Computed properties of CsK2Ag3C6 (C2/m)

This crystal was built from CsAuC2 (P4/mmm) by replacing Au by Ag, then replacing 66.7% of the Cs by K in an ordered pattern.

How was it computed?
We optimised the atoms and lattice with plane-wave r2SCAN in our DFT code, keeping the symmetry. We then ran the hybrid HSE06 (VASP) on the result. For comparison we relaxed it with PBEsol (our DFT code).

Computing times, on virtual CPUs of a shared AMD EPYC server
Method | k-points | One run
r2SCAN (our DFT code) | 4×4×3 | 55 s on 1 CPU
PBEsol (our DFT code) | 4×4×3 | 31 s on 1 CPU
r2SCAN+rVV10 (VASP) | 4×4×3 | not given
HSE06 (VASP) | 2×2×2 | not given
One run is the wall time to compute the 12-atom cell from scratch, at fixed geometry with those k-points, plus any analysis of its bands, orbitals and charges, which differs between methods.

The formation energy's elemental references include diamond-cubic C.

Where are the atoms?
{"space_group": "C2/m (No. 12)", "abc_angstrom": [12.229, 6.371, 8.25], "angles": [90, 99.69, 90], "sites": [["C", "4i", 0.216, 0, 0.3147], ["C", "4i", 0.1358, 0, 0.3889], ["C", "4i", 0.463, 0, 0.043], ["Cs", "2a", 0, 0, 0], ["K", "4i", 0.6657, 0, 0.3313], ["Ag", "4i", 0.3412, 0, 0.1821], ["Ag", "2c", 0, 0, 0.5]]}

What does the calculation predict?
Property | Method and value
Band gap (eV) | r2SCAN gives 2.74, HSE06 gives 3.57, PBEsol gives 2.37
Formation energy (eV/atom) | r2SCAN gives 0.276, PBEsol gives 0.437
Volume per atom (Å³) | r2SCAN gives 26.40, PBEsol gives 25.78
Bulk modulus (GPa) | PBEsol gives 29
Harmonic-mean electron mass (m_e) | PBEsol gives 0.504
Harmonic-mean hole mass (m_e) | r2SCAN gives 1.00, PBEsol gives 0.97

In r2SCAN the gap is indirect; the valence edge is mainly C p and Ag d; the conduction edge is mainly C p and Ag p.

What is known of its stability?
At 0 K, r2SCAN finds a vibration that is very soft or unstable. In r2SCAN it is unstable against its elements.